Relaxed structures: MgTiO3

In MgTiO3, every Ti atom was replaced by Ge or Hf. Each began in the structure of MgTiO3, and the atoms and the lattice relaxed within its symmetry.

MgTiO3 (P4mm), unstable to distortion according to a learned potential, relaxed in r2SCAN+D3(BJ) (VASP):
{"group": "P4mm", "cell": {"a": 3.685, "c": 4.494}, "sites": [["Mg", "1b", 0.5, 0.5, 0.7835], ["O", "1a", 0, 0, 0.5001], ["O", "2c", 0, 0.5, 0.9801], ["Ti", "1a", 0, 0, 0.1162]]}

MgTiO3 (P4mm), unstable to distortion according to a learned potential, relaxed in rev-vdW-DF2 (VASP):
{"group": "P4mm", "cell": {"a": 3.701, "c": 4.548}, "sites": [["Mg", "1b", 0.5, 0.5, 0.7831], ["O", "1a", 0, 0, 0.4982], ["O", "2c", 0, 0.5, 0.9806], ["Ti", "1a", 0, 0, 0.1174]]}

MgGeO3 (P4mm), unstable to distortion according to a learned potential, relaxed in r2SCAN+D3(BJ) (VASP):
{"group": "P4mm", "cell": {"a": 3.466, "c": 4.61}, "sites": [["Ge", "1a", 0, 0, 0.133], ["Mg", "1b", 0.5, 0.5, 0.7421], ["O", "1a", 0, 0, 0.5088], ["O", "2c", 0, 0.5, 0.9881]]}

MgGeO3 (P4mm), unstable to distortion according to a learned potential, relaxed in rev-vdW-DF2 (VASP):
{"group": "P4mm", "cell": {"a": 3.493, "c": 4.684}, "sites": [["Ge", "1a", 0, 0, 0.1356], ["Mg", "1b", 0.5, 0.5, 0.7435], ["O", "1a", 0, 0, 0.5082], ["O", "2c", 0, 0.5, 0.9863]]}

MgHfO3 (P4mm), unstable to distortion according to a learned potential, relaxed in r2SCAN+D3(BJ) (VASP):
{"group": "P4mm", "cell": {"a": 3.953, "c": 4.29}, "sites": [["Hf", "1a", 0, 0, 0.0885], ["Mg", "1b", 0.5, 0.5, 0.79], ["O", "1a", 0, 0, 0.5338], ["O", "2c", 0, 0.5, 0.9738]]}

MgHfO3 (P4mm), unstable to distortion according to a learned potential, relaxed in rev-vdW-DF2 (VASP):
{"group": "P4mm", "cell": {"a": 3.972, "c": 4.327}, "sites": [["Hf", "1a", 0, 0, 0.0902], ["Mg", "1b", 0.5, 0.5, 0.7873], ["O", "1a", 0, 0, 0.5344], ["O", "2c", 0, 0.5, 0.974]]}

MgGeO3 (P4mm), held on the lattice of MgTiO3, relaxed in r2SCAN+D3(BJ) (VASP):
{"group": "P4mm", "cell": {"a": 3.684, "c": 4.495}, "sites": [["Ge", "1a", 0, 0, 0.1215], ["Mg", "1b", 0.5, 0.5, 0.7668], ["O", "1a", 0, 0, 0.5042], ["O", "2c", 0, 0.5, 0.9837]]}

MgGeO3 (P4mm), held on the lattice of MgTiO3, relaxed in rev-vdW-DF2 (VASP):
{"group": "P4mm", "cell": {"a": 3.701, "c": 4.548}, "sites": [["Ge", "1a", 0, 0, 0.1255], ["Mg", "1b", 0.5, 0.5, 0.765], ["O", "1a", 0, 0, 0.5062], ["O", "2c", 0, 0.5, 0.9816]]}
